Relaxed structures: Pt2AgGa

One point defect at a time was put into Pt2AgGa: Ga vacancy; Ag-on-Ga antisite; Pt interstitial. The perfect cell has 32 atoms. Its lattice was held, and the atoms relaxed.

A neutral Ga vacancy in Pt2AgGa (P4/mmm), 32-atom cell, relaxed in r2SCAN:
{"group": "I4/mmm", "cell": {"a": 8.183, "c": 14.711}, "sites": [["Ag", "4d", 0, 0.5, 0.25], ["Ag", "4e", 0, 0, 0.2514], ["Ag", "8f", 0.25, 0.25, 0.25], ["Ga", "2b", 0, 0, 0.5], ["Ga", "4c", 0, 0.5, 0], ["Ga", "8h", 0.2374, 0.2374, 0], ["Pt", "16n", 0, 0.2472, 0.1113], ["Pt", "16n", 0, 0.25, 0.3928]]}

A neutral Ga vacancy in Pt2AgGa (P4/mmm), 32-atom cell, relaxed in PBEsol:
{"group": "I4/mmm", "cell": {"a": 8.143, "c": 14.559}, "sites": [["Ag", "4d", 0, 0.5, 0.25], ["Ag", "4e", 0, 0, 0.2516], ["Ag", "8f", 0.25, 0.25, 0.25], ["Ga", "2b", 0, 0, 0.5], ["Ga", "4c", 0, 0.5, 0], ["Ga", "8h", 0.2378, 0.2378, 0], ["Pt", "16n", 0, 0.247, 0.1126], ["Pt", "16n", 0, 0.2502, 0.3913]]}

A neutral Ag-on-Ga antisite in Pt2AgGa (P4/mmm), 32-atom cell, relaxed in r2SCAN:
{"group": "I4/mmm", "cell": {"a": 8.183, "c": 14.711}, "sites": [["Ag", "2a", 0, 0, 0], ["Ag", "4d", 0, 0.5, 0.25], ["Ag", "4e", 0, 0, 0.2491], ["Ag", "8f", 0.25, 0.25, 0.25], ["Ga", "2b", 0, 0, 0.5], ["Ga", "4c", 0, 0.5, 0], ["Ga", "8h", 0.2427, 0.2427, 0], ["Pt", "16n", 0, 0.2478, 0.3917], ["Pt", "16n", 0, 0.2589, 0.1148]]}

A neutral Ag-on-Ga antisite in Pt2AgGa (P4/mmm), 32-atom cell, relaxed in PBEsol:
{"group": "I4/mmm", "cell": {"a": 8.143, "c": 14.559}, "sites": [["Ag", "2a", 0, 0, 0], ["Ag", "4d", 0, 0.5, 0.25], ["Ag", "4e", 0, 0, 0.2496], ["Ag", "8f", 0.25, 0.25, 0.25], ["Ga", "2b", 0, 0, 0.5], ["Ga", "4c", 0, 0.5, 0], ["Ga", "8h", 0.2426, 0.2426, 0], ["Pt", "16n", 0, 0.2481, 0.3904], ["Pt", "16n", 0, 0.2579, 0.1161]]}

A neutral Pt interstitial in Pt2AgGa (P4/mmm), 32-atom cell, relaxed in r2SCAN:
33
Lattice="-5.7862 -5.7862 0 5.7862 -5.7862 0 0 -5.7862 7.3557" pbc="T T T"
Ag 1.447 -10.045 0.606
Pt -2.867 -8.638 1.808
Pt -0.046 -5.815 1.827
Pt 2.939 -5.815 1.827
Pt -0.026 -2.852 1.808
Pt -0.037 -11.61 2.095
Pt -0.067 -8.615 2.144
Pt 2.96 -8.615 2.144
Pt -2.856 -5.824 2.095
Pt 1.447 -4.336 3.427
Ga -1.489 -7.232 3.535
Ga 4.382 -7.232 3.535
Ga -1.588 -10.126 3.586
Ga 1.447 -10.124 3.606
Ga -4.34 -7.369 3.578
Ga 1.447 -7.088 3.59
Ga -1.305 -4.34 3.586
Pt 0.058 -11.531 5.215
Pt 2.835 -11.531 5.215
Pt 0.041 -8.738 5.216
Pt 2.852 -8.738 5.216
Pt -0.17 -14.288 5.274
Pt -2.668 -11.792 5.258
Pt -2.723 -8.502 5.274
Pt -0.225 -6.006 5.258
Ga -4.34 -10.198 5.744
Ag 1.447 -13.058 7.275
Ag -1.434 -13.03 7.328
Ag -4.34 -12.93 7.252
Ag -1.514 -10.132 7.263
Ag 1.447 -10.122 7.26
Ag 4.407 -10.132 7.263
Ag -1.459 -7.244 7.328

A neutral Pt interstitial in Pt2AgGa (P4/mmm), 32-atom cell, relaxed in PBEsol:
33
Lattice="-5.7577 -5.7577 0 5.7577 -5.7577 0 0 -5.7577 7.2793" pbc="T T T"
Ag 1.439 -9.778 0.58
Pt -2.88 -8.597 1.753
Pt -0.073 -5.761 1.82
Pt 2.952 -5.761 1.82
Pt 0.001 -2.839 1.753
Pt -0.001 -11.519 1.983
Pt -2.878 -5.761 1.983
Pt -0.109 -8.546 2.169
Pt 2.988 -8.546 2.169
Pt 1.439 -4.309 3.411
Ga -1.29 -12.948 3.49
Ga -4.318 -7.321 3.517
Ga -1.589 -7.19 3.49
Ga -1.585 -10.077 3.569
Ga 1.439 -10.074 3.554
Ga 1.439 -7.042 3.56
Ga -1.294 -4.32 3.569
Pt -2.59 -11.796 5.199
Pt 0.078 -11.488 5.176
Pt 2.801 -11.488 5.176
Pt 0.016 -8.72 5.174
Pt 2.863 -8.72 5.174
Pt -0.289 -6.038 5.199
Pt -0.094 -14.257 5.259
Pt -2.785 -8.499 5.259
Ga -4.318 -10.33 5.719
Ag 1.439 -7.089 7.139
Ag 1.439 -12.9 7.229
Ag -1.517 -10.097 7.179
Ag 1.439 -10.064 7.181
Ag 4.396 -10.097 7.179
Ag -1.397 -12.995 7.259
Ag -1.482 -7.237 7.259
